Relaxed structures: Zr2TiS2Se4

In Zr2TiS2Se4, one Zr atom in 8 (next to 6 Se) was replaced by Nb or Ta. All runs used one cell of 36 atoms, in which the atoms and the lattice relaxed.

Zr2TiS2Se4 (P3m1), relaxed in rVV10:
{"group": "P3m1", "cell": {"a": 3.707, "c": 18.06}, "sites": [["S", "1b", "1/3", "2/3", 0.2512], ["S", "1c", "2/3", "1/3", 0.743], ["Se", "1b", "1/3", "2/3", 0.5878], ["Se", "1b", "1/3", "2/3", 0.9055], ["Se", "1c", "2/3", "1/3", 0.0881], ["Se", "1c", "2/3", "1/3", 0.4232], ["Ti", "1a", 0, 0, 0.6741], ["Zr", "1a", 0, 0, 0.3304], ["Zr", "1a", 0, 0, 0.9968]]}

Nb substituting for Zr (next to 6 Se) in Zr2TiS2Se4 (P3m1), 1 in 8, relaxed in r2SCAN+D3(BJ):
{"group": "P3m1", "cell": {"a": 7.283, "c": 18.03}, "sites": [["Nb", "1a", 0, 0, 0.0037], ["S", "1b", "1/3", "2/3", 0.2562], ["S", "1c", "2/3", "1/3", 0.7493], ["S", "3d", 0.1665, 0.333, 0.749], ["S", "3d", 0.333, 0.1665, 0.2565], ["Se", "1b", "1/3", "2/3", 0.5781], ["Se", "1b", "1/3", "2/3", 0.9128], ["Se", "1c", "2/3", "1/3", 0.0939], ["Se", "1c", "2/3", "1/3", 0.4104], ["Se", "3d", 0.1626, 0.3251, 0.0929], ["Se", "3d", 0.1668, 0.3336, 0.4106], ["Se", "3d", 0.3249, 0.1625, 0.9139], ["Se", "3d", 0.3336, 0.1668, 0.578], ["Ti", "1a", 0, 0, 0.3263], ["Ti", "3d", 0.0001, 0.5001, 0.3261], ["Zr", "1a", 0, 0, 0.6693], ["Zr", "3d", 0.5, 0, 0.6697], ["Zr", "3d", 0.5, 0.0001, 0.0033]]}

Nb substituting for Zr (next to 6 Se) in Zr2TiS2Se4 (P3m1), 1 in 8, relaxed in rVV10:
{"group": "P3m1", "cell": {"a": 7.357, "c": 18.094}, "sites": [["Nb", "1a", 0, 0, 0.0035], ["S", "1b", "1/3", "2/3", 0.2554], ["S", "1c", "2/3", "1/3", 0.7503], ["S", "3d", 0.1665, 0.333, 0.7499], ["S", "3d", 0.333, 0.1665, 0.2558], ["Se", "1b", "1/3", "2/3", 0.577], ["Se", "1b", "1/3", "2/3", 0.9113], ["Se", "1c", "2/3", "1/3", 0.0951], ["Se", "1c", "2/3", "1/3", 0.4119], ["Se", "3d", 0.1628, 0.3256, 0.0943], ["Se", "3d", 0.1668, 0.3336, 0.4121], ["Se", "3d", 0.3254, 0.1627, 0.9122], ["Se", "3d", 0.3337, 0.1668, 0.5768], ["Ti", "1a", 0, 0, 0.3257], ["Ti", "3d", 0.0002, 0.5001, 0.3256], ["Zr", "1a", 0, 0, 0.6697], ["Zr", "3d", 0.5, 0, 0.6701], ["Zr", "3d", 0.5, 0.0001, 0.0032]]}

Ta substituting for Zr (next to 6 Se) in Zr2TiS2Se4 (P3m1), 1 in 8, relaxed in r2SCAN+D3(BJ):
{"group": "P3m1", "cell": {"a": 7.282, "c": 18.035}, "sites": [["S", "1b", "1/3", "2/3", 0.2561], ["S", "1c", "2/3", "1/3", 0.7494], ["S", "3d", 0.1665, 0.333, 0.749], ["S", "3d", 0.333, 0.1665, 0.2565], ["Se", "1b", "1/3", "2/3", 0.5782], ["Se", "1b", "1/3", "2/3", 0.9128], ["Se", "1c", "2/3", "1/3", 0.0938], ["Se", "1c", "2/3", "1/3", 0.4105], ["Se", "3d", 0.1615, 0.323, 0.0925], ["Se", "3d", 0.1668, 0.3336, 0.4107], ["Se", "3d", 0.3228, 0.1614, 0.9142], ["Se", "3d", 0.3337, 0.1668, 0.578], ["Ta", "1a", 0, 0, 0.0036], ["Ti", "1a", 0, 0, 0.3264], ["Ti", "3d", 0.0001, 0.5001, 0.3262], ["Zr", "1a", 0, 0, 0.6692], ["Zr", "3d", 0.5, 0, 0.6696], ["Zr", "3d", 0.5, 0.0001, 0.0033]]}

Ta substituting for Zr (next to 6 Se) in Zr2TiS2Se4 (P3m1), 1 in 8, relaxed in rVV10:
{"group": "P3m1", "cell": {"a": 7.358, "c": 18.093}, "sites": [["S", "1b", "1/3", "2/3", 0.2553], ["S", "1c", "2/3", "1/3", 0.7504], ["S", "3d", 0.1665, 0.333, 0.7499], ["S", "3d", 0.333, 0.1665, 0.2558], ["Se", "1b", "1/3", "2/3", 0.577], ["Se", "1b", "1/3", "2/3", 0.9113], ["Se", "1c", "2/3", "1/3", 0.0951], ["Se", "1c", "2/3", "1/3", 0.4119], ["Se", "3d", 0.1619, 0.3237, 0.0939], ["Se", "3d", 0.1668, 0.3336, 0.4122], ["Se", "3d", 0.3236, 0.1618, 0.9125], ["Se", "3d", 0.3337, 0.1669, 0.5768], ["Ta", "1a", 0, 0, 0.0034], ["Ti", "1a", 0, 0, 0.3257], ["Ti", "3d", 0.0003, 0.5002, 0.3257], ["Zr", "1a", 0, 0, 0.6696], ["Zr", "3d", 0.5, 0, 0.6701], ["Zr", "3d", 0.5, 0.0001, 0.0032]]}
